Computed properties of Sc3InGa2N6 (P2/m)

Sc3InGa2N6 was modelled from ScInN2 (P2/m; itself made from ScN by substitution) by replacing 66.7% of the In by Ga in an ordered pattern.

How was it computed?
We optimised the atoms and lattice with plane-wave PBEsol in ABINIT, keeping the symmetry. We then ran the hybrid PBE0 (VASP) on the result.

Computing times, on virtual CPUs of a shared server
Method | k-points | One run
PBEsol (ABINIT) | 4×7×3 | 4.7 min on 16 CPUs
r2SCAN (VASP) | 4×7×3 | not given
PBE0 (VASP) | 3×4×2 | not given
One run is the wall time to compute the 12-atom cell from scratch, at fixed geometry with those k-points, plus any analysis of its bands, orbitals and charges, which differs between methods.

The PBE0 k-mesh misses a band edge, which was reached by a step of 0.67 eV along the PBEsol bands.

Where are the atoms?
The crystal is monoclinic (P2/m). Its primitive cell in JSON:
{"lattice_angstrom": [[-5.38, 0.0, -0.0362], [0.0, -3.151, 0.0], [0.0511, 0.0, 7.7069]], "species": ["N", "N", "N", "N", "N", "N", "Sc", "Sc", "Sc", "In", "Ga", "Ga"], "fractional": [[0.3364, 0.0, 0.8253], [0.8326, 0.5, 0.8238], [0.0, 0.0, 0.5], [0.1674, 0.5, 0.1762], [0.5, 0.5, 0.5], [0.6636, 0.0, 0.1747], [0.5, 0.5, 0.0], [0.6736, 0.0, 0.6606], [0.3264, 0.0, 0.3394], [0.0, 0.0, 0.0], [0.8287, 0.5, 0.3342], [0.1713, 0.5, 0.6658]]}

What does the calculation predict?
Method | Band gap (eV) | Formation energy (eV/atom) | Volume per atom (Å³)
PBEsol | 1.18 | −1.024 | 10.89
PBE0 | 3.16 | n/a | n/a

In PBEsol the gap is indirect; the valence edge is mainly N p; the conduction edge is mainly Ga s and Sc d.

What is known of its stability?
At 0 K, the machine-learned potential PET-MAD-S 1.6 finds it unstable, with imaginary vibration at the zone centre (down to 51i cm⁻¹). Its PBEsol energy of mixing from ScInN2 and ScGaN2 in the P2/m structure is +29 meV/atom.